Tetragonal RbAgS from first principles

RbAgS was derived from CsAgO (I4/mmm) by replacing Cs by Rb, then replacing O by S.

PBE: plane-wave DFT (VASP), gave the structure
SevenNet-0+D3(BJ): machine-learned potential, relaxed for itself
r2SCAN: meta-GGA DFT (Quantum ESPRESSO), at the PBE geometry

Computing times, on virtual CPUs of a shared server
Method | k-points | One run
PBE (VASP) | 5×5×5 | not given
r2SCAN (Quantum ESPRESSO) | 5×5×5 | 32 min on 16 CPUs
SevenNet-0+D3(BJ) | n/a | under 1 s on 1 CPU
One run is the wall time to compute the 12-atom cell from scratch, at fixed geometry with those k-points, plus any analysis of its bands, orbitals and charges, which differs between methods.

The formation energy's elemental references include the S8 molecule.

Property | Method and value
Band gap (eV) | PBE gives 1.71, r2SCAN gives 1.94
Formation energy (eV/atom) | PBE gives −0.701, SevenNet-0+D3(BJ) gives −0.698
Volume per atom (Å³) | PBE gives 37.89, SevenNet-0+D3(BJ) gives 35.24
Bulk modulus (GPa) | SevenNet-0+D3(BJ) gives 11
Harmonic-mean electron mass (m_e) | PBE gives 0.480
Harmonic-mean hole mass (m_e) | PBE gives 1.40

In PBE the gap is indirect; the valence edge is mainly S p and Ag d; the conduction edge is mainly Ag d and S s.

At 0 K, SevenNet-0+D3(BJ) finds no imaginary vibration at the zone centre.

data_RbAgS
_symmetry_space_group_name_H-M 'I4/mmm'
_symmetry_Int_Tables_number 139
_cell_length_a 11.662
_cell_length_b 11.662
_cell_length_c 6.686
_cell_angle_alpha 90
_cell_angle_beta 90
_cell_angle_gamma 90
loop_
_atom_site_label
_atom_site_fract_x
_atom_site_fract_y
_atom_site_fract_z
S1 0 0.286 0
Ag1 0.1388 0.1388 0
Rb1 0.1911 0.5 0

Rb has 4 S at 3.35 Å.